Relaxed structures: GaNbO4

Biaxial strain was applied to GaNbO4 in the (010) plane. Positive strain is tensile. The atoms and the rest of the lattice relaxed, so that the only stress is the imposed one.

GaNbO4 (C2/m), +1.5% biaxial strain in the (010) plane, relaxed in HSE06:
{"group": "C2/m", "cell": {"a": 12.671, "b": 3.738, "c": 6.704, "beta": 107.83}, "sites": [["Ga", "4i", 0.1947, 0, 0.3133], ["Nb", "4i", 0.1024, 0, 0.7333], ["O", "4i", 0.0529, 0, 0.3631], ["O", "4i", 0.137, 0, 0.0127], ["O", "4i", 0.1376, 0.5, 0.7024], ["O", "4i", 0.2429, 0.5, 0.3544]]}

GaNbO4 (C2/m), +1.5% biaxial strain in the (010) plane, relaxed in r2SCAN:
{"group": "C2/m", "cell": {"a": 12.679, "b": 3.749, "c": 6.721, "beta": 107.9}, "sites": [["Ga", "4i", 0.1952, 0, 0.3145], ["Nb", "4i", 0.1026, 0, 0.734], ["O", "4i", 0.0534, 0, 0.3634], ["O", "4i", 0.1374, 0, 0.0148], ["O", "4i", 0.1383, 0.5, 0.7019], ["O", "4i", 0.2421, 0.5, 0.3547]]}

GaNbO4 (C2/m), +1.5% biaxial strain in the (010) plane, relaxed in r2SCAN+rVV10:
{"group": "C2/m", "cell": {"a": 12.648, "b": 3.742, "c": 6.706, "beta": 107.88}, "sites": [["Ga", "4i", 0.1952, 0, 0.3145], ["Nb", "4i", 0.1027, 0, 0.7337], ["O", "4i", 0.0537, 0, 0.3642], ["O", "4i", 0.1373, 0, 0.0151], ["O", "4i", 0.1384, 0.5, 0.7012], ["O", "4i", 0.2418, 0.5, 0.3543]]}

GaNbO4 (C2/m), +3% biaxial strain in the (010) plane, relaxed in HSE06:
{"group": "C2/m", "cell": {"a": 12.858, "b": 3.693, "c": 6.803, "beta": 107.83}, "sites": [["Ga", "4i", 0.1922, 0, 0.3123], ["Nb", "4i", 0.1014, 0, 0.7362], ["O", "4i", 0.0519, 0, 0.3601], ["O", "4i", 0.1365, 0, 0.0121], ["O", "4i", 0.1367, 0.5, 0.7016], ["O", "4i", 0.2437, 0.5, 0.3537]]}

GaNbO4 (C2/m), +3% biaxial strain in the (010) plane, relaxed in PBEsol:
{"group": "C2/m", "cell": {"a": 12.902, "b": 3.701, "c": 6.809, "beta": 107.94}, "sites": [["Ga", "4i", 0.1922, 0, 0.3122], ["Nb", "4i", 0.1015, 0, 0.7339], ["O", "4i", 0.0524, 0, 0.3628], ["O", "4i", 0.1361, 0, 0.0121], ["O", "4i", 0.1378, 0.5, 0.7009], ["O", "4i", 0.2436, 0.5, 0.354]]}

GaNbO4 (C2/m), +3% biaxial strain in the (010) plane, relaxed in r2SCAN:
{"group": "C2/m", "cell": {"a": 12.866, "b": 3.703, "c": 6.82, "beta": 107.9}, "sites": [["Ga", "4i", 0.1928, 0, 0.3134], ["Nb", "4i", 0.1016, 0, 0.7366], ["O", "4i", 0.0524, 0, 0.3607], ["O", "4i", 0.1369, 0, 0.0141], ["O", "4i", 0.1377, 0.5, 0.7012], ["O", "4i", 0.2428, 0.5, 0.3543]]}

GaNbO4 (C2/m), +3% biaxial strain in the (010) plane, relaxed in r2SCAN+rVV10:
{"group": "C2/m", "cell": {"a": 12.835, "b": 3.697, "c": 6.806, "beta": 107.88}, "sites": [["Ga", "4i", 0.1928, 0, 0.3132], ["Nb", "4i", 0.1017, 0, 0.736], ["O", "4i", 0.0527, 0, 0.3618], ["O", "4i", 0.1368, 0, 0.0141], ["O", "4i", 0.138, 0.5, 0.7004], ["O", "4i", 0.2425, 0.5, 0.3539]]}

GaNbO4 (C2/m), +4.5% biaxial strain in the (010) plane, relaxed in HSE06:
{"group": "C2/m", "cell": {"a": 13.045, "b": 3.648, "c": 6.902, "beta": 107.83}, "sites": [["Ga", "4i", 0.1898, 0, 0.3121], ["Nb", "4i", 0.1002, 0, 0.7405], ["O", "4i", 0.0506, 0, 0.3547], ["O", "4i", 0.1345, 0.5, 0.6998], ["O", "4i", 0.1364, 0, 0.0128], ["O", "4i", 0.2442, 0.5, 0.353]]}

GaNbO4 (C2/m), +4.5% biaxial strain in the (010) plane, relaxed in PBEsol:
{"group": "C2/m", "cell": {"a": 13.09, "b": 3.656, "c": 6.908, "beta": 107.94}, "sites": [["Ga", "4i", 0.1898, 0, 0.3116], ["Nb", "4i", 0.1002, 0, 0.7374], ["O", "4i", 0.0514, 0, 0.3588], ["O", "4i", 0.1357, 0, 0.012], ["O", "4i", 0.1362, 0.5, 0.699], ["O", "4i", 0.2442, 0.5, 0.353]]}

GaNbO4 (C2/m), +4.5% biaxial strain in the (010) plane, relaxed in r2SCAN:
{"group": "C2/m", "cell": {"a": 13.054, "b": 3.658, "c": 6.92, "beta": 107.9}, "sites": [["Ga", "4i", 0.1905, 0, 0.3131], ["Nb", "4i", 0.1005, 0, 0.7406], ["O", "4i", 0.0512, 0, 0.3559], ["O", "4i", 0.1359, 0.5, 0.6994], ["O", "4i", 0.1368, 0, 0.0145], ["O", "4i", 0.2434, 0.5, 0.3537]]}

GaNbO4 (C2/m), +4.5% biaxial strain in the (010) plane, relaxed in r2SCAN+rVV10:
{"group": "C2/m", "cell": {"a": 13.022, "b": 3.652, "c": 6.905, "beta": 107.88}, "sites": [["Ga", "4i", 0.1905, 0, 0.3126], ["Nb", "4i", 0.1005, 0, 0.7395], ["O", "4i", 0.0516, 0, 0.3576], ["O", "4i", 0.1363, 0.5, 0.6985], ["O", "4i", 0.1366, 0, 0.0141], ["O", "4i", 0.2431, 0.5, 0.3532]]}

GaNbO4 (C2/m), +4.5% biaxial strain in the (010) plane, other dimensions held, relaxed in HSE06:
{"group": "C2/m", "cell": {"a": 13.045, "b": 3.784, "c": 6.902, "beta": 107.83}, "sites": [["Ga", "4i", 0.1936, 0, 0.3153], ["Nb", "4i", 0.1018, 0, 0.74], ["O", "4i", 0.0495, 0, 0.3517], ["O", "4i", 0.1349, 0.5, 0.7054], ["O", "4i", 0.1393, 0, 0.0128], ["O", "4i", 0.2459, 0.5, 0.3582]]}

GaNbO4 (C2/m), +4.5% biaxial strain in the (010) plane, other dimensions held, relaxed in PBEsol:
{"group": "C2/m", "cell": {"a": 13.09, "b": 3.791, "c": 6.908, "beta": 107.94}, "sites": [["Ga", "4i", 0.1935, 0, 0.3141], ["Nb", "4i", 0.1018, 0, 0.7362], ["O", "4i", 0.0504, 0, 0.3563], ["O", "4i", 0.1359, 0.5, 0.7036], ["O", "4i", 0.1387, 0, 0.0116], ["O", "4i", 0.2457, 0.5, 0.3577]]}

GaNbO4 (C2/m), +4.5% biaxial strain in the (010) plane, other dimensions held, relaxed in r2SCAN:
{"group": "C2/m", "cell": {"a": 13.054, "b": 3.795, "c": 6.92, "beta": 107.9}, "sites": [["Ga", "4i", 0.1942, 0, 0.3158], ["Nb", "4i", 0.102, 0, 0.7396], ["O", "4i", 0.0502, 0, 0.3534], ["O", "4i", 0.1361, 0.5, 0.7044], ["O", "4i", 0.1397, 0, 0.0141], ["O", "4i", 0.2449, 0.5, 0.3583]]}

GaNbO4 (C2/m), +4.5% biaxial strain in the (010) plane, other dimensions held, relaxed in r2SCAN+rVV10:
{"group": "C2/m", "cell": {"a": 13.022, "b": 3.788, "c": 6.905, "beta": 107.88}, "sites": [["Ga", "4i", 0.1941, 0, 0.3152], ["Nb", "4i", 0.1021, 0, 0.7384], ["O", "4i", 0.0507, 0, 0.3552], ["O", "4i", 0.1364, 0.5, 0.7035], ["O", "4i", 0.1395, 0, 0.0137], ["O", "4i", 0.2446, 0.5, 0.3576]]}
